Relaxed structures: Sr2MgPt4Ga3

One point defect at a time was put into Sr2MgPt4Ga3: Pt-on-Mg antisite; Ga vacancy (8-fold site); Pt-on-Ga antisite (8-fold site). The perfect cell has 40 atoms. Its lattice was held, and the atoms relaxed.

Sr2MgPt4Ga3 (P-4m2), relaxed in r2SCAN:
{"group": "P-4m2", "cell": {"a": 4.234, "c": 11.074}, "sites": [["Ga", "1b", 0.5, 0.5, 0], ["Ga", "2g", 0, 0.5, 0.6278], ["Mg", "1a", 0, 0, 0], ["Pt", "1c", 0.5, 0.5, 0.5], ["Pt", "1d", 0, 0, 0.5], ["Pt", "2g", 0, 0.5, 0.8594], ["Sr", "2g", 0, 0.5, 0.2546]]}

Sr2MgPt4Ga3 (P-4m2), relaxed in PBEsol:
{"group": "P-4m2", "cell": {"a": 4.189, "c": 11.088}, "sites": [["Ga", "1b", 0.5, 0.5, 0], ["Ga", "2g", 0, 0.5, 0.6292], ["Mg", "1a", 0, 0, 0], ["Pt", "1c", 0.5, 0.5, 0.5], ["Pt", "1d", 0, 0, 0.5], ["Pt", "2g", 0, 0.5, 0.8585], ["Sr", "2g", 0, 0.5, 0.2545]]}

A neutral Pt-on-Mg antisite in Sr2MgPt4Ga3 (P-4m2), 40-atom cell, relaxed in r2SCAN:
{"group": "I-4m2", "cell": {"a": 8.467, "c": 22.149}, "sites": [["Ga", "8g", 0.2447, 0.2447, 0.5], ["Ga", "8i", 0, 0.2495, 0.3132], ["Ga", "8i", 0, 0.2509, 0.815], ["Mg", "2a", 0, 0, 0], ["Mg", "4f", 0, 0.5, 0.0034], ["Pt", "2b", 0, 0, 0.5], ["Pt", "2c", 0, 0.5, 0.25], ["Pt", "2d", 0, 0.5, 0.75], ["Pt", "4e", 0, 0, 0.2496], ["Pt", "8h", 0.2492, 0.2508, 0.75], ["Pt", "8i", 0, 0.2521, 0.4268], ["Pt", "8i", 0, 0.2535, 0.9311], ["Sr", "8i", 0, 0.2472, 0.6243], ["Sr", "8i", 0, 0.2517, 0.1269]]}

A neutral Pt-on-Mg antisite in Sr2MgPt4Ga3 (P-4m2), 40-atom cell, relaxed in PBEsol:
{"group": "I-4m2", "cell": {"a": 8.379, "c": 22.177}, "sites": [["Ga", "8g", 0.2437, 0.2437, 0], ["Ga", "8i", 0, 0.2497, 0.8137], ["Ga", "8i", 0, 0.251, 0.3156], ["Mg", "2b", 0, 0, 0.5], ["Mg", "4f", 0, 0.5, 0.5033], ["Pt", "2a", 0, 0, 0], ["Pt", "2c", 0, 0.5, 0.25], ["Pt", "2d", 0, 0.5, 0.75], ["Pt", "4e", 0, 0, 0.2505], ["Pt", "8h", 0.249, 0.251, 0.25], ["Pt", "8i", 0, 0.2515, 0.9264], ["Pt", "8i", 0, 0.2536, 0.4307], ["Sr", "8i", 0, 0.2474, 0.1246], ["Sr", "8i", 0, 0.2513, 0.627]]}

A neutral Ga vacancy (8-fold site) in Sr2MgPt4Ga3 (P-4m2), 40-atom cell, relaxed in r2SCAN:
{"group": "I-4m2", "cell": {"a": 8.467, "c": 22.149}, "sites": [["Ga", "2b", 0, 0, 0.5], ["Ga", "4f", 0, 0.5, 0.5034], ["Ga", "8i", 0, 0.2499, 0.188], ["Ga", "8i", 0, 0.2531, 0.685], ["Mg", "8g", 0.2416, 0.2416, 0], ["Pt", "2c", 0, 0.5, 0.25], ["Pt", "2d", 0, 0.5, 0.75], ["Pt", "4e", 0, 0, 0.2513], ["Pt", "8h", 0.2479, 0.2521, 0.75], ["Pt", "8i", 0, 0.2489, 0.5698], ["Pt", "8i", 0, 0.2724, 0.0751], ["Sr", "8i", 0, 0.2427, 0.8742], ["Sr", "8i", 0, 0.2483, 0.3725]]}

A neutral Ga vacancy (8-fold site) in Sr2MgPt4Ga3 (P-4m2), 40-atom cell, relaxed in PBEsol:
{"group": "I-4m2", "cell": {"a": 8.379, "c": 22.177}, "sites": [["Ga", "2b", 0, 0, 0.5], ["Ga", "4f", 0, 0.5, 0.5028], ["Ga", "8i", 0, 0.2496, 0.1875], ["Ga", "8i", 0, 0.2532, 0.6841], ["Mg", "8g", 0.2399, 0.2399, 0], ["Pt", "2c", 0, 0.5, 0.25], ["Pt", "2d", 0, 0.5, 0.75], ["Pt", "4e", 0, 0, 0.2515], ["Pt", "8h", 0.2478, 0.2522, 0.75], ["Pt", "8i", 0, 0.2492, 0.5699], ["Pt", "8i", 0, 0.2722, 0.0757], ["Sr", "8i", 0, 0.2429, 0.8741], ["Sr", "8i", 0, 0.2481, 0.3726]]}

A neutral Pt-on-Ga antisite (8-fold site) in Sr2MgPt4Ga3 (P-4m2), 40-atom cell, relaxed in r2SCAN:
{"group": "I-4m2", "cell": {"a": 8.467, "c": 22.149}, "sites": [["Ga", "2b", 0, 0, 0.5], ["Ga", "4f", 0, 0.5, 0.0005], ["Ga", "8i", 0, 0.249, 0.1882], ["Ga", "8i", 0, 0.2525, 0.6844], ["Mg", "8g", 0.2397, 0.2397, 0], ["Pt", "2a", 0, 0, 0], ["Pt", "2c", 0, 0.5, 0.25], ["Pt", "2d", 0, 0.5, 0.75], ["Pt", "4e", 0, 0, 0.2516], ["Pt", "8h", 0.2481, 0.2519, 0.75], ["Pt", "8i", 0, 0.2513, 0.5683], ["Pt", "8i", 0, 0.2622, 0.0756], ["Sr", "8i", 0, 0.2461, 0.8743], ["Sr", "8i", 0, 0.2494, 0.373]]}

A neutral Pt-on-Ga antisite (8-fold site) in Sr2MgPt4Ga3 (P-4m2), 40-atom cell, relaxed in PBEsol:
{"group": "I-4m2", "cell": {"a": 8.379, "c": 22.177}, "sites": [["Ga", "2b", 0, 0, 0.5], ["Ga", "4f", 0, 0.5, 0.0003], ["Ga", "8i", 0, 0.2491, 0.1874], ["Ga", "8i", 0, 0.2525, 0.6839], ["Mg", "8g", 0.2401, 0.2401, 0], ["Pt", "2a", 0, 0, 0], ["Pt", "2c", 0, 0.5, 0.25], ["Pt", "2d", 0, 0.5, 0.75], ["Pt", "4e", 0, 0, 0.2515], ["Pt", "8h", 0.2482, 0.2518, 0.75], ["Pt", "8i", 0, 0.251, 0.569], ["Pt", "8i", 0, 0.2622, 0.0757], ["Sr", "8i", 0, 0.246, 0.8744], ["Sr", "8i", 0, 0.2492, 0.3728]]}
